Relaxed structures: Cu3Zn

In Cu3Zn, every Cu atom was replaced by Li, Pd or Au. Each began in the structure of Cu3Zn, and the atoms and the lattice relaxed within its symmetry.

Cu3Zn (P-6m2), relaxed in r2SCAN (our DFT code):
{"group": "P-6m2", "cell": {"a": 2.576, "c": 8.325}, "sites": [["Cu", "1a", 0, 0, 0], ["Cu", "2h", "1/3", "2/3", 0.2452], ["Zn", "1b", 0, 0, 0.5]]}

Cu3Zn (P-6m2), relaxed in PBEsol (our DFT code):
{"group": "P-6m2", "cell": {"a": 2.566, "c": 8.287}, "sites": [["Cu", "1a", 0, 0, 0], ["Cu", "2h", "1/3", "2/3", 0.2454], ["Zn", "1b", 0, 0, 0.5]]}

Cu3Zn (P-6m2), relaxed in optB86b-vdW (VASP):
{"group": "P-6m2", "cell": {"a": 2.595, "c": 8.388}, "sites": [["Cu", "1a", 0, 0, 0], ["Cu", "2h", "1/3", "2/3", 0.2449], ["Zn", "1b", 0, 0, 0.5]]}

Cu3Zn (P-6m2), relaxed in rSCAN (VASP):
{"group": "P-6m2", "cell": {"a": 2.578, "c": 8.333}, "sites": [["Cu", "1a", 0, 0, 0], ["Cu", "2h", "1/3", "2/3", 0.2444], ["Zn", "1b", 0, 0, 0.5]]}

Cu3Zn (P-6m2), relaxed in rMS-RPBEl (VASP):
{"group": "P-6m2", "cell": {"a": 2.582, "c": 8.351}, "sites": [["Cu", "1a", 0, 0, 0], ["Cu", "2h", "1/3", "2/3", 0.2441], ["Zn", "1b", 0, 0, 0.5]]}

Cu3Zn (P-6m2), relaxed in HSE06 (our DFT code):
{"group": "P-6m2", "cell": {"a": 2.601, "c": 8.565}, "sites": [["Cu", "1a", 0, 0, 0], ["Cu", "2h", "1/3", "2/3", 0.2449], ["Zn", "1b", 0, 0, 0.5]]}

Cu3Zn (P-6m2), relaxed in HSE12s (our DFT code):
{"group": "P-6m2", "cell": {"a": 2.613, "c": 8.608}, "sites": [["Cu", "1a", 0, 0, 0], ["Cu", "2h", "1/3", "2/3", 0.2449], ["Zn", "1b", 0, 0, 0.5]]}

Cu3Zn (P-6m2), relaxed in optB88-vdW (SIESTA):
{"group": "P-6m2", "cell": {"a": 2.592, "c": 8.39}, "sites": [["Cu", "1a", 0, 0, 0], ["Cu", "2h", "1/3", "2/3", 0.2461], ["Zn", "1b", 0, 0, 0.5]]}

Li3Zn (P-6m2), unstable to distortion according to a learned potential, relaxed in r2SCAN (our DFT code):
{"group": "P-6m2", "cell": {"a": 2.873, "c": 9.647}, "sites": [["Li", "1a", 0, 0, 0], ["Li", "2h", "1/3", "2/3", 0.2673], ["Zn", "1b", 0, 0, 0.5]]}

Li3Zn (P-6m2), unstable to distortion according to a learned potential, relaxed in PBEsol (our DFT code):
{"group": "P-6m2", "cell": {"a": 2.854, "c": 9.542}, "sites": [["Li", "1a", 0, 0, 0], ["Li", "2h", "1/3", "2/3", 0.2668], ["Zn", "1b", 0, 0, 0.5]]}

Li3Zn (P-6m2), unstable to distortion according to a learned potential, relaxed in optB86b-vdW (VASP):
{"group": "P-6m2", "cell": {"a": 2.899, "c": 9.567}, "sites": [["Li", "1a", 0, 0, 0], ["Li", "2h", "1/3", "2/3", 0.2665], ["Zn", "1b", 0, 0, 0.5]]}

Li3Zn (P-6m2), unstable to distortion according to a learned potential, relaxed in rSCAN (VASP):
{"group": "P-6m2", "cell": {"a": 2.865, "c": 9.592}, "sites": [["Li", "1a", 0, 0, 0], ["Li", "2h", "1/3", "2/3", 0.2671], ["Zn", "1b", 0, 0, 0.5]]}

Li3Zn (P-6m2), unstable to distortion according to a learned potential, relaxed in HSE06 (our DFT code):
{"group": "P-6m2", "cell": {"a": 2.849, "c": 9.86}, "sites": [["Li", "1a", 0, 0, 0], ["Li", "2h", "1/3", "2/3", 0.2605], ["Zn", "1b", 0, 0, 0.5]]}

Li3Zn (P-6m2), unstable to distortion according to a learned potential, relaxed in HSE12s (our DFT code):
{"group": "P-6m2", "cell": {"a": 2.866, "c": 9.903}, "sites": [["Li", "1a", 0, 0, 0], ["Li", "2h", "1/3", "2/3", 0.2603], ["Zn", "1b", 0, 0, 0.5]]}

Li3Zn (P-6m2), unstable to distortion according to a learned potential, relaxed in optB88-vdW (SIESTA):
{"group": "P-6m2", "cell": {"a": 2.858, "c": 9.401}, "sites": [["Li", "1a", 0, 0, 0], ["Li", "2h", "1/3", "2/3", 0.2655], ["Zn", "1b", 0, 0, 0.5]]}

Pd3Zn (P-6m2), relaxed in r2SCAN (our DFT code):
{"group": "P-6m2", "cell": {"a": 2.795, "c": 8.626}, "sites": [["Pd", "1a", 0, 0, 0], ["Pd", "2h", "1/3", "2/3", 0.2673], ["Zn", "1b", 0, 0, 0.5]]}

Pd3Zn (P-6m2), relaxed in PBEsol (our DFT code):
{"group": "P-6m2", "cell": {"a": 2.765, "c": 8.611}, "sites": [["Pd", "1a", 0, 0, 0], ["Pd", "2h", "1/3", "2/3", 0.2653], ["Zn", "1b", 0, 0, 0.5]]}

Pd3Zn (P-6m2), relaxed in optB86b-vdW (VASP):
{"group": "P-6m2", "cell": {"a": 2.79, "c": 8.667}, "sites": [["Pd", "1a", 0, 0, 0], ["Pd", "2h", "1/3", "2/3", 0.2654], ["Zn", "1b", 0, 0, 0.5]]}

Pd3Zn (P-6m2), relaxed in rSCAN (VASP):
{"group": "P-6m2", "cell": {"a": 2.794, "c": 8.642}, "sites": [["Pd", "1a", 0, 0, 0], ["Pd", "2h", "1/3", "2/3", 0.267], ["Zn", "1b", 0, 0, 0.5]]}

Pd3Zn (P-6m2), relaxed in rMS-RPBEl (VASP):
{"group": "P-6m2", "cell": {"a": 2.778, "c": 8.702}, "sites": [["Pd", "1a", 0, 0, 0], ["Pd", "2h", "1/3", "2/3", 0.2653], ["Zn", "1b", 0, 0, 0.5]]}

Pd3Zn (P-6m2), relaxed in HSE06 (our DFT code):
{"group": "P-6m2", "cell": {"a": 2.813, "c": 8.608}, "sites": [["Pd", "1a", 0, 0, 0], ["Pd", "2h", "1/3", "2/3", 0.2681], ["Zn", "1b", 0, 0, 0.5]]}

Pd3Zn (P-6m2), relaxed in HSE12s (our DFT code):
{"group": "P-6m2", "cell": {"a": 2.818, "c": 8.581}, "sites": [["Pd", "1a", 0, 0, 0], ["Pd", "2h", "1/3", "2/3", 0.2688], ["Zn", "1b", 0, 0, 0.5]]}

Pd3Zn (P-6m2), relaxed in optB88-vdW (SIESTA):
{"group": "P-6m2", "cell": {"a": 2.82, "c": 8.688}, "sites": [["Pd", "1a", 0, 0, 0], ["Pd", "2h", "1/3", "2/3", 0.2672], ["Zn", "1b", 0, 0, 0.5]]}

Au3Zn (P-6m2), relaxed in optB86b-vdW (VASP):
{"group": "P-6m2", "cell": {"a": 2.937, "c": 8.987}, "sites": [["Au", "1a", 0, 0, 0], ["Au", "2h", "1/3", "2/3", 0.2676], ["Zn", "1b", 0, 0, 0.5]]}

Au3Zn (P-6m2), relaxed in rSCAN (VASP):
{"group": "P-6m2", "cell": {"a": 2.942, "c": 8.956}, "sites": [["Au", "1a", 0, 0, 0], ["Au", "2h", "1/3", "2/3", 0.2692], ["Zn", "1b", 0, 0, 0.5]]}

Au3Zn (P-6m2), relaxed in rMS-RPBEl (VASP):
{"group": "P-6m2", "cell": {"a": 2.913, "c": 8.95}, "sites": [["Au", "1a", 0, 0, 0], ["Au", "2h", "1/3", "2/3", 0.2672], ["Zn", "1b", 0, 0, 0.5]]}

Au3Zn (P-6m2), relaxed in HSE06 (our DFT code):
{"group": "P-6m2", "cell": {"a": 2.919, "c": 9.134}, "sites": [["Au", "1a", 0, 0, 0], ["Au", "2h", "1/3", "2/3", 0.268], ["Zn", "1b", 0, 0, 0.5]]}

Au3Zn (P-6m2), relaxed in HSE12s (our DFT code):
{"group": "P-6m2", "cell": {"a": 2.921, "c": 9.145}, "sites": [["Au", "1a", 0, 0, 0], ["Au", "2h", "1/3", "2/3", 0.2677], ["Zn", "1b", 0, 0, 0.5]]}

Au3Zn (P-6m2), relaxed in optB88-vdW (SIESTA):
{"group": "P-6m2", "cell": {"a": 2.949, "c": 9.041}, "sites": [["Au", "1a", 0, 0, 0], ["Au", "2h", "1/3", "2/3", 0.2682], ["Zn", "1b", 0, 0, 0.5]]}

Pd3Zn (P-6m2), held on the lattice of Cu3Zn, relaxed in r2SCAN (our DFT code):
{"group": "P-6m2", "cell": {"a": 2.576, "c": 8.325}, "sites": [["Pd", "1a", 0, 0, 0], ["Pd", "2h", "1/3", "2/3", 0.2648], ["Zn", "1b", 0, 0, 0.5]]}

Pd3Zn (P-6m2), held on the lattice of Cu3Zn, relaxed in PBEsol (our DFT code):
{"group": "P-6m2", "cell": {"a": 2.566, "c": 8.287}, "sites": [["Pd", "1a", 0, 0, 0], ["Pd", "2h", "1/3", "2/3", 0.2639], ["Zn", "1b", 0, 0, 0.5]]}

Pd3Zn (P-6m2), held on the lattice of Cu3Zn, relaxed in optB86b-vdW (VASP):
{"group": "P-6m2", "cell": {"a": 2.595, "c": 8.388}, "sites": [["Pd", "1a", 0, 0, 0], ["Pd", "2h", "1/3", "2/3", 0.2638], ["Zn", "1b", 0, 0, 0.5]]}

Pd3Zn (P-6m2), held on the lattice of Cu3Zn, relaxed in rSCAN (VASP):
{"group": "P-6m2", "cell": {"a": 2.579, "c": 8.331}, "sites": [["Pd", "1a", 0, 0, 0], ["Pd", "2h", "1/3", "2/3", 0.2646], ["Zn", "1b", 0, 0, 0.5]]}

Pd3Zn (P-6m2), held on the lattice of Cu3Zn, relaxed in rMS-RPBEl (VASP):
{"group": "P-6m2", "cell": {"a": 2.582, "c": 8.35}, "sites": [["Pd", "1a", 0, 0, 0], ["Pd", "2h", "1/3", "2/3", 0.2638], ["Zn", "1b", 0, 0, 0.5]]}

Pd3Zn (P-6m2), held on the lattice of Cu3Zn, relaxed in HSE06 (our DFT code):
{"group": "P-6m2", "cell": {"a": 2.601, "c": 8.565}, "sites": [["Pd", "1a", 0, 0, 0], ["Pd", "2h", "1/3", "2/3", 0.2653], ["Zn", "1b", 0, 0, 0.5]]}

Pd3Zn (P-6m2), held on the lattice of Cu3Zn, relaxed in HSE12s (our DFT code):
{"group": "P-6m2", "cell": {"a": 2.613, "c": 8.609}, "sites": [["Pd", "1a", 0, 0, 0], ["Pd", "2h", "1/3", "2/3", 0.266], ["Zn", "1b", 0, 0, 0.5]]}

Pd3Zn (P-6m2), held on the lattice of Cu3Zn, relaxed in optB88-vdW (SIESTA):
{"group": "P-6m2", "cell": {"a": 2.592, "c": 8.388}, "sites": [["Pd", "1a", 0, 0, 0], ["Pd", "2h", "1/3", "2/3", 0.2649], ["Zn", "1b", 0, 0, 0.5]]}
